Relaxed structures: Cd

A uniaxial stress strained pure Cd along [11-20]. Positive strain is tensile. The atoms and the rest of the lattice relaxed, so that the only stress is the imposed one.

Cd (P63/mmc), +0.75% uniaxial strain along [11-20], relaxed in PBEsol (VASP):
{"group": "Cmcm", "cell": {"a": 3.035, "b": 5.2, "c": 5.279}, "sites": [["Cd", "4c", 0, 0.335, 0.25]]}

Cd (P63/mmc), +0.75% uniaxial strain along [11-20], relaxed in PBE (SIESTA):
{"group": "Cmcm", "cell": {"a": 3.104, "b": 5.327, "c": 5.308}, "sites": [["Cd", "4c", 0, 0.3349, 0.25]]}

Cd (P63/mmc), +1.5% uniaxial strain along [11-20], relaxed in PBEsol (VASP):
{"group": "Cmcm", "cell": {"a": 3.057, "b": 5.188, "c": 5.27}, "sites": [["Cd", "4c", 0, 0.3361, 0.25]]}

Cd (P63/mmc), +1.5% uniaxial strain along [11-20], relaxed in PBE (SIESTA):
{"group": "Cmcm", "cell": {"a": 3.127, "b": 5.338, "c": 5.275}, "sites": [["Cd", "4c", 0, 0.3356, 0.25]]}

Cd (P63/mmc), +2.25% uniaxial strain along [11-20], relaxed in PBEsol (VASP):
{"group": "Cmcm", "cell": {"a": 3.08, "b": 5.181, "c": 5.256}, "sites": [["Cd", "4c", 0, 0.3369, 0.25]]}

Cd (P63/mmc), +2.25% uniaxial strain along [11-20], relaxed in PBE (GPAW):
{"group": "Cmcm", "cell": {"a": 3.092, "b": 5.157, "c": 5.728}, "sites": [["Cd", "4c", 0, 0.3392, 0.25]]}

Cd (P63/mmc), +2.25% uniaxial strain along [11-20], relaxed in r2SCAN (VASP):
{"group": "Cmcm", "cell": {"a": 3.049, "b": 5.095, "c": 5.69}, "sites": [["Cd", "4c", 0, 0.3356, 0.25]]}

Cd (P63/mmc), +2.25% uniaxial strain along [11-20], other dimensions held, relaxed in PBEsol (VASP):
{"group": "Cmcm", "cell": {"a": 3.08, "b": 5.217, "c": 5.286}, "sites": [["Cd", "4c", 0, 0.3369, 0.25]]}

Cd (P63/mmc), +2.25% uniaxial strain along [11-20], other dimensions held, relaxed in PBE (SIESTA):
{"group": "Cmcm", "cell": {"a": 3.15, "b": 5.337, "c": 5.33}, "sites": [["Cd", "4c", 0, 0.3375, 0.25]]}
